Crystal record: KRhBr6 (R-3)

This crystal was modelled from KRhF6 (R-3) by replacing F by Br.

How was it computed?
The geometry is from r2SCAN (VASP, 520 eV cutoff) under symmetry constraints. Values from PBEsol (GPAW) and BEEF-vdW (VASP) follow a separate relaxation.

Computing times, on virtual CPUs of a shared Intel Xeon server
Method | k-points | One run
r2SCAN (VASP) | 6×6×6 | not given
r2SCAN (GPAW) | 6×6×6 | 2.4 min on 8 CPUs
PBEsol (GPAW) | 6×6×6 | 3.4 min on 2 CPUs
BEEF-vdW (VASP) | 6×6×6 | not given
r2SCAN+SOC (VASP) | 6×6×6 | not given
rSCAN (Quantum ESPRESSO) | 6×6×6 | not given
HSE06 (VASP) | 4×4×4 | not given
PBEsol+DMFT (w2dynamics) | 6×6×6 | not given
One run is the wall time to compute the 8-atom cell from scratch, at fixed geometry with those k-points, plus any analysis of its bands, orbitals and charges, which differs between methods. DMFT's k-points and times are for primitive cells, which can have fewer atoms, and one run covers its bands and all the iterations of its loop.

A machine-learned potential finds that this structure, once disturbed, distorts and gains at least 47 meV per atom. The formation energy's elemental references include the Br2 molecule. BEEF-vdW is a GGA with nonlocal correlation for dispersion forces, fitted with surface chemistry in mind. The density of states is a broadened average over interpolated bands, and can be 20% or more from the value at the Fermi level itself. A review of the runs doubts the band gap and density of states from PBEsol (SIESTA), PBEsol (GPAW), BEEF-vdW (VASP), r2SCAN (VASP), r2SCAN+SOC (VASP), rSCAN (Quantum ESPRESSO) and HSE06 (VASP), as a missing or small moment may come from starting with too little spin, or none.

Where are the atoms?
The crystal is trigonal (R-3). Its primitive cell in POSCAR format:
KRhBr6
1.0
0 -2.9471 5.4308
-4.7032 -2.9471 -2.7154
4.7032 -2.9471 -2.7154
Br K Rh
6 1 1
Direct
0.2933 0.5606 0.1456
0.7067 0.4394 0.8544
0.5606 0.1456 0.2933
0.4394 0.8544 0.7067
0.1456 0.2933 0.5606
0.8544 0.7067 0.4394
0 0 0
0.5 0.5 0.5

What does the calculation predict?
Property | r2SCAN | PBEsol | BEEF-vdW
Formation energy (eV/atom) | −0.805 | −0.738 | −0.742
Volume per atom (Å³) | 28.23 | 26.72 | 30.81
Density of states at E_F (states/eV per atom) | 1.06 | 0.97 | 1.31

It has no band gap in r2SCAN, and the states at the Fermi level are mainly Br p and Rh d. The machine-learned potential SevenNet-0 has no result, as it relaxes the crystal to another structure. Dynamical mean-field theory (PBEsol+DMFT in w2dynamics; U = 4.5 eV and J = 0.67 eV on Rh d; a static U of 3 eV on Br p) describes the paramagnet at 600 K. Such results depend on U and J, and some true Mott insulators stay metals. The paramagnet is a Fermi liquid. It has a mass enhancement of 1.0 and no large unscreened d moment.

What is known of its stability?
At 0 K, local-orbital PBEsol in the program SIESTA finds almost no stiffness against one strain.